Relaxed structures: Ru2Br3I3

The amount of Te in Ru2Br3I3 was varied, by putting it in place of one I atom (site 2 of 2) in cells of 32 and 16 atoms. In each cell the atoms and the lattice relaxed.

Ru2Br3I3 (Amm2), relaxed in PBE+D3(BJ) (GPAW):
{"group": "Amm2", "cell": {"a": 5.975, "b": 11.501, "c": 6.684}, "sites": [["Br", "2a", 0, 0, 0.3111], ["Br", "4e", 0.5, 0.1532, 0.1608], ["I", "2b", 0.5, 0, 0.6728], ["I", "4d", 0, 0.1669, 0.8445], ["Ru", "4c", 0.251, 0, 0.0027]]}

Te substituting for I (site 2 of 2) in Ru2Br3I3 (Amm2), 8.33% Te, relaxed in PBE+D3(BJ) (GPAW):
{"group": "Amm2", "cell": {"a": 11.461, "b": 12.001, "c": 13.279}, "sites": [["Br", "4c", 0.1558, 0, 0.3339], ["Br", "4c", 0.156, 0, 0.8293], ["Br", "4c", 0.3456, 0, 0.585], ["Br", "4c", 0.3458, 0, 0.0825], ["Br", "4d", 0, 0.2476, 0.4015], ["Br", "4e", 0.5, 0.2498, 0.1584], ["I", "2a", 0, 0, 0.0805], ["I", "2b", 0.5, 0, 0.3379], ["I", "2b", 0.5, 0, 0.838], ["I", "8f", 0.1629, 0.2482, 0.1698], ["I", "8f", 0.334, 0.2493, 0.4234], ["Ru", "4d", 0, 0.1149, 0.7443], ["Ru", "4d", 0, 0.1162, 0.2502], ["Ru", "4e", 0.5, 0.1237, 0.5039], ["Ru", "4e", 0.5, 0.1241, 0.0039], ["Te", "2a", 0, 0, 0.585]]}

Te substituting for I (site 2 of 2) in Ru2Br3I3 (Amm2), 16.7% Te, relaxed in PBE+D3(BJ) (GPAW) (doubtful):
{"group": "Imm2", "cell": {"a": 11.362, "b": 12.043, "c": 6.649}, "sites": [["Br", "4c", 0.1556, 0, 0.8234], ["Br", "4c", 0.1587, 0.5, 0.8364], ["Br", "4d", 0, 0.255, 0.6952], ["I", "2b", 0, 0.5, 0.3401], ["I", "8e", 0.1627, 0.2495, 0.1585], ["Ru", "4d", 0, 0.1141, 0.998], ["Ru", "4d", 0, 0.3838, 0.0012], ["Te", "2a", 0, 0, 0.3174]]}
